Relaxed structures: Ba3Zr2HfO9

In Ba3Zr2HfO9, one Ba atom in 6 (site 2 of 2) was replaced by Sr or In. All runs used one cell of 30 atoms, in which the atoms and the lattice relaxed.

Sr substituting for Ba (site 2 of 2) in Ba3Zr2HfO9 (P-3m1), 1 in 6, relaxed in PBE (VASP):
30
Lattice="5.951 0 0 -2.9755 5.1537 0 0 0 14.5724" pbc="T T T"
Zr 0 0 0.077
O 0 1.727 1.278
Sr 2.975 1.718 1.265
O -1.48 4.29 1.278
O 1.48 4.29 1.278
Hf 0 3.436 2.473
Ba 0 0 3.686
O 2.975 0.002 3.663
O 1.49 2.576 3.663
O 4.461 2.576 3.663
Zr 2.975 1.718 4.885
O 1.488 0.859 6.119
O 4.463 0.859 6.119
Ba 0 3.436 6.129
O 2.975 3.436 6.119
Zr 0 0 7.344
O 0 1.727 8.566
Ba 2.975 1.718 8.554
O -1.48 4.29 8.566
O 1.48 4.29 8.566
Hf 0 3.436 9.778
Ba 0 0 10.986
O -1.48 2.582 10.986
O 1.48 2.582 10.986
O 0 5.144 10.986
Zr 2.975 1.718 12.209
O 1.499 0.865 13.443
O 4.452 0.865 13.443
Ba 0 3.436 13.43
O 2.975 3.423 13.443

In substituting for Ba (site 2 of 2) in Ba3Zr2HfO9 (P-3m1), 1 in 6, spin-polarized, relaxed in PBE (VASP):
30
Lattice="5.9449 -0.0318 0.0113 -3 5.1888 0.0024 0.0277 0.0227 14.5471" pbc="T T T"
Zr -2.955 5.13 0.062
O -1.349 4.521 1.197
In 3.301 1.152 1.28
O 1.455 4.288 1.297
O -0.288 1.702 1.391
Hf -0.007 3.396 2.513
O 3.078 0.152 3.509
Ba -2.97 5.179 3.699
O 1.358 2.654 3.832
O -1.527 2.896 3.812
Zr 2.975 1.75 4.883
O 4.517 0.861 6.036
O 1.558 0.732 6.093
O 2.889 3.383 6.249
Ba -0.014 3.471 6.158
Zr 5.942 -0.012 7.346
O 0.023 1.82 8.476
Ba 2.964 1.728 8.556
O 1.374 4.46 8.571
O -1.576 4.337 8.658
Hf -0.015 3.469 9.782
O 1.556 2.621 10.867
O 4.537 2.454 11.025
Ba 2.944 5.173 10.962
O -0.052 5.129 11.082
Zr 2.942 1.725 12.215
O 1.253 1.041 13.288
O 2.953 3.577 13.279
Ba 0.004 3.424 13.417
O 4.25 0.857 13.621
